TiVGe2 (Pmmm)

TiVGe2 was modelled from TiTaSi2 (Pmm2; itself made from TiSi by substitution) by replacing Ta by V, then replacing Si by Ge.

Structure relaxed by PBEsol in the program Quantum ESPRESSO. Relaxed separately: the machine-learned potential PET-MAD-S 1.6, r2SCAN (VASP) and PBE (VASP).

Computing times, on virtual CPUs of a shared server
Method | k-points | One run
PBEsol (Quantum ESPRESSO) | 12×11×9 | 2.3 min on 2 CPUs
PBE (VASP) | 12×11×9 | not given
r2SCAN (VASP) | 12×11×9 | not given
PET-MAD-S 1.6 | n/a | under 1 s on 1 CPU
One run is the wall time to compute the 4-atom cell from scratch, at fixed geometry with those k-points, plus any analysis of its bands, orbitals and charges, which differs between methods.

A machine-learned potential finds that this structure, once disturbed, distorts and gains at least 6 meV per atom. The density of states is a broadened average over interpolated bands, and can be 20% or more from the value at the Fermi level itself.

data_TiVGe2
_symmetry_space_group_name_H-M 'Pmmm'
_symmetry_Int_Tables_number 47
_cell_length_a 3.496
_cell_length_b 3.742
_cell_length_c 4.498
_cell_angle_alpha 90
_cell_angle_beta 90
_cell_angle_gamma 90
loop_
_atom_site_label
_atom_site_fract_x
_atom_site_fract_y
_atom_site_fract_z
Ge1 0 0.5 0
Ge2 0.5 0.5 0.5
Ti1 0 0 0.5
V1 0.5 0 0

Property | Method and value
Formation energy (eV/atom) | PBEsol gives −0.350, PET-MAD-S 1.6 gives −0.267, r2SCAN gives −0.283, PBE gives −0.276
Volume per atom (Å³) | PBEsol gives 14.71, PET-MAD-S 1.6 gives 15.09, r2SCAN gives 15.09, PBE gives 15.34
Bulk modulus (GPa) | PBEsol gives 144, PET-MAD-S 1.6 gives 128
Density of states at E_F (states/eV per atom) | PBEsol gives 0.71, r2SCAN gives 0.65, PBE gives 0.74
Shear modulus (GPa) | PBEsol gives 62, PET-MAD-S 1.6 gives 49
Debye temperature from elasticity (K) | PBEsol gives 407, PET-MAD-S 1.6 gives 364

It has no band gap in PBEsol, and the states at the Fermi level are mainly V d and Ti d.

At 0 K, PBEsol finds no imaginary vibration at the zone centre, though PET-MAD-S 1.6 finds it unstable, with imaginary vibration at the zone centre (down to 37i cm⁻¹).